Relaxed structures: Sn

In pure Sn, every Sn atom was replaced by Al, Si, Ge or Au. Each began in the structure of Sn, and the atoms and the lattice relaxed within its symmetry.

Sn (P6/mmm), unstable to distortion according to a learned potential, relaxed in SOGGA (VASP):
{"group": "P6/mmm", "cell": {"a": 3.18, "c": 3.004}, "sites": [["Sn", "1b", 0, 0, 0.5]]}

Sn (P6/mmm), unstable to distortion according to a learned potential, relaxed in LDA (Quantum ESPRESSO):
{"group": "P6/mmm", "cell": {"a": 3.168, "c": 2.993}, "sites": [["Sn", "1b", 0, 0, 0.5]]}

Sn (P6/mmm), unstable to distortion according to a learned potential, relaxed in rSCAN (GPAW):
{"group": "P6/mmm", "cell": {"a": 3.229, "c": 3.044}, "sites": [["Sn", "1b", 0, 0, 0.5]]}

Sn (P6/mmm), unstable to distortion according to a learned potential, relaxed in HSE06 (VASP):
{"group": "P6/mmm", "cell": {"a": 3.235, "c": 3.014}, "sites": [["Sn", "1b", 0, 0, 0.5]]}

Al (P6/mmm), unstable to distortion according to a learned potential, relaxed in r2SCAN (VASP):
{"group": "P6/mmm", "cell": {"a": 2.759, "c": 2.77}, "sites": [["Al", "1b", 0, 0, 0.5]]}

Al (P6/mmm), unstable to distortion according to a learned potential, relaxed in PBEsol (GPAW):
{"group": "P6/mmm", "cell": {"a": 2.775, "c": 2.76}, "sites": [["Al", "1b", 0, 0, 0.5]]}

Al (P6/mmm), unstable to distortion according to a learned potential, relaxed in SOGGA (VASP):
{"group": "P6/mmm", "cell": {"a": 2.763, "c": 2.747}, "sites": [["Al", "1b", 0, 0, 0.5]]}

Al (P6/mmm), unstable to distortion according to a learned potential, relaxed in LDA (Quantum ESPRESSO):
{"group": "P6/mmm", "cell": {"a": 2.75, "c": 2.738}, "sites": [["Al", "1b", 0, 0, 0.5]]}

Al (P6/mmm), unstable to distortion according to a learned potential, relaxed in rSCAN (GPAW):
{"group": "P6/mmm", "cell": {"a": 2.764, "c": 2.777}, "sites": [["Al", "1b", 0, 0, 0.5]]}

Al (P6/mmm), unstable to distortion according to a learned potential, relaxed in HSE06 (VASP):
{"group": "P6/mmm", "cell": {"a": 2.771, "c": 2.796}, "sites": [["Al", "1b", 0, 0, 0.5]]}

Si (P6/mmm), unstable to distortion according to a learned potential, relaxed in r2SCAN (VASP):
{"group": "P6/mmm", "cell": {"a": 2.656, "c": 2.45}, "sites": [["Si", "1b", 0, 0, 0.5]]}

Si (P6/mmm), unstable to distortion according to a learned potential, relaxed in PBEsol (GPAW):
{"group": "P6/mmm", "cell": {"a": 2.647, "c": 2.45}, "sites": [["Si", "1b", 0, 0, 0.5]]}

Si (P6/mmm), unstable to distortion according to a learned potential, relaxed in SOGGA (VASP):
{"group": "P6/mmm", "cell": {"a": 2.624, "c": 2.443}, "sites": [["Si", "1b", 0, 0, 0.5]]}

Si (P6/mmm), unstable to distortion according to a learned potential, relaxed in LDA (Quantum ESPRESSO):
{"group": "P6/mmm", "cell": {"a": 2.631, "c": 2.434}, "sites": [["Si", "1b", 0, 0, 0.5]]}

Si (P6/mmm), unstable to distortion according to a learned potential, relaxed in rSCAN (GPAW):
{"group": "P6/mmm", "cell": {"a": 2.656, "c": 2.446}, "sites": [["Si", "1b", 0, 0, 0.5]]}

Si (P6/mmm), unstable to distortion according to a learned potential, relaxed in HSE06 (VASP):
{"group": "P6/mmm", "cell": {"a": 2.635, "c": 2.455}, "sites": [["Si", "1b", 0, 0, 0.5]]}

Ge (P6/mmm), unstable to distortion according to a learned potential, relaxed in r2SCAN (VASP):
{"group": "P6/mmm", "cell": {"a": 2.843, "c": 2.658}, "sites": [["Ge", "1b", 0, 0, 0.5]]}

Ge (P6/mmm), unstable to distortion according to a learned potential, relaxed in PBEsol (GPAW):
{"group": "P6/mmm", "cell": {"a": 2.826, "c": 2.654}, "sites": [["Ge", "1b", 0, 0, 0.5]]}

Ge (P6/mmm), unstable to distortion according to a learned potential, relaxed in SOGGA (VASP):
{"group": "P6/mmm", "cell": {"a": 2.807, "c": 2.636}, "sites": [["Ge", "1b", 0, 0, 0.5]]}

Ge (P6/mmm), unstable to distortion according to a learned potential, relaxed in LDA (Quantum ESPRESSO):
{"group": "P6/mmm", "cell": {"a": 2.805, "c": 2.63}, "sites": [["Ge", "1b", 0, 0, 0.5]]}

Ge (P6/mmm), unstable to distortion according to a learned potential, relaxed in rSCAN (GPAW):
{"group": "P6/mmm", "cell": {"a": 2.841, "c": 2.656}, "sites": [["Ge", "1b", 0, 0, 0.5]]}

Ge (P6/mmm), unstable to distortion according to a learned potential, relaxed in HSE06 (VASP):
{"group": "P6/mmm", "cell": {"a": 2.879, "c": 2.616}, "sites": [["Ge", "1b", 0, 0, 0.5]]}

Au (P6/mmm), unstable to distortion according to a learned potential, relaxed in SOGGA (VASP):
{"group": "P6/mmm", "cell": {"a": 2.759, "c": 2.727}, "sites": [["Au", "1b", 0, 0, 0.5]]}

Au (P6/mmm), unstable to distortion according to a learned potential, relaxed in LDA (Quantum ESPRESSO):
{"group": "P6/mmm", "cell": {"a": 2.747, "c": 2.716}, "sites": [["Au", "1b", 0, 0, 0.5]]}

Au (P6/mmm), unstable to distortion according to a learned potential, relaxed in rSCAN (GPAW):
{"group": "P6/mmm", "cell": {"a": 2.819, "c": 2.779}, "sites": [["Au", "1b", 0, 0, 0.5]]}

Au (P6/mmm), unstable to distortion according to a learned potential, relaxed in HSE06 (VASP):
{"group": "P6/mmm", "cell": {"a": 2.806, "c": 2.782}, "sites": [["Au", "1b", 0, 0, 0.5]]}
